Relaxed structures: GdN

Films of GdN with (001) faces were cut to different thicknesses. Each has the bulk's composition, and bare surfaces. The in-plane lattice was held at the bulk's, and all atoms relaxed.

The (001) surface of GdN (Fm-3m), 4.9 Å film, spin-polarized, relaxed in PBEsol (VASP):
4
Lattice="3.4821 0 0 0 3.4821 0 0 0 15.4623" pbc="T T F"
Gd 0 0 6.549
N 1.741 1.741 6.669
N 0 0 8.793
Gd 1.741 1.741 8.913

The (001) surface of GdN (Fm-3m), 9.8 Å film, spin-polarized, relaxed in PBEsol (VASP):
8
Lattice="3.4821 0 0 0 3.4821 0 0 0 20.3869" pbc="T T F"
Gd 0 0 6.555
N 1.741 1.741 6.635
N 0 0 8.905
Gd 1.741 1.741 8.961
Gd 0 0 11.426
N 1.741 1.741 11.482
N 0 0 13.752
Gd 1.741 1.741 13.832

The (001) surface of GdN (Fm-3m), 14.8 Å film, spin-polarized, relaxed in PBEsol (VASP):
12
Lattice="3.4821 0 0 0 3.4821 0 0 0 25.3115" pbc="T T F"
Gd 0 0 6.554
N 1.741 1.741 6.629
N 0 0 8.914
Gd 1.741 1.741 8.962
Gd 0 0 11.426
N 1.741 1.741 11.442
N 0 0 13.87
Gd 1.741 1.741 13.886
Gd 0 0 16.35
N 1.741 1.741 16.398
N 0 0 18.682
Gd 1.741 1.741 18.757

The (001) surface of GdN (Fm-3m), 19.7 Å film, spin-polarized, relaxed in PBEsol (VASP):
16
Lattice="3.4821 0 0 0 3.4821 0 0 0 30.2361" pbc="T T F"
Gd 0 0 6.551
N 1.741 1.741 6.626
N 0 0 8.91
Gd 1.741 1.741 8.959
Gd 0 0 11.426
N 1.741 1.741 11.434
N 0 0 13.879
Gd 1.741 1.741 13.888
Gd 0 0 16.348
N 1.741 1.741 16.357
N 0 0 18.802
Gd 1.741 1.741 18.81
Gd 0 0 21.277
N 1.741 1.741 21.326
N 0 0 23.61
Gd 1.741 1.741 23.685
